Computed properties of Nb2CuAl (Pmmm)

This crystal was built from Ti2CuAl (Pmmm; itself made from TiAl by substitution) by replacing Ti by Nb.

VASP relaxed the cell in r2SCAN, with PBE PAW potentials (Al, Cu, Nb_sv), a 500 eV cutoff, Gaussian smearing of 0.1 eV. That geometry also served for LDA (GPAW). A copy was also relaxed with PBEsol (VASP) and the machine-learned potential PET-MAD-S 1.6.

Computing times, on virtual CPUs of a shared Intel Xeon server
Method | k-points | One run
r2SCAN (VASP) | 14×10×8 | not given
PBEsol (VASP) | 14×10×8 | not given
LDA (GPAW) | 14×10×8 | 3.1 min on 2 CPUs
SCAN (VASP) | 14×10×8 | not given
PET-MAD-S 1.6 | n/a | under 1 s on 1 CPU
One run is the wall time to compute the 4-atom cell from scratch, at fixed geometry with those k-points, plus any analysis of its bands, orbitals and charges, which differs between methods.

The Fermi velocity is from interpolated bands, which at times puts it 10 to 20% too low. The density of states is a broadened average over interpolated bands, and can be 20% or more from the value at the Fermi level itself.

Orthorhombic, Pmmm (No. 47), with a = 2.844 Å, b = 4.005 Å, c = 5.531 Å
Al 1c (0, 0, 1/2)
Nb 2t (1/2, 1/2, 0.246)
Cu 1a (0, 0, 0)

At 0 K, PET-MAD-S 1.6 finds almost no stiffness against one strain.

Method | Formation energy (eV/atom) | Volume per atom (Å³) | Density of states at E_F (states/eV per atom) | Mean Fermi velocity (10⁵ m/s)
r2SCAN | −0.157 | 15.75 | 0.56 | 4.2
PBEsol | −0.121 | 15.45 | 0.65 | 3.9
PET-MAD-S 1.6 | −0.120 | 15.59 | n/a | n/a
LDA | n/a | n/a | 0.65 | 3.9

It has no band gap in r2SCAN, and the states at the Fermi level are mainly Nb d.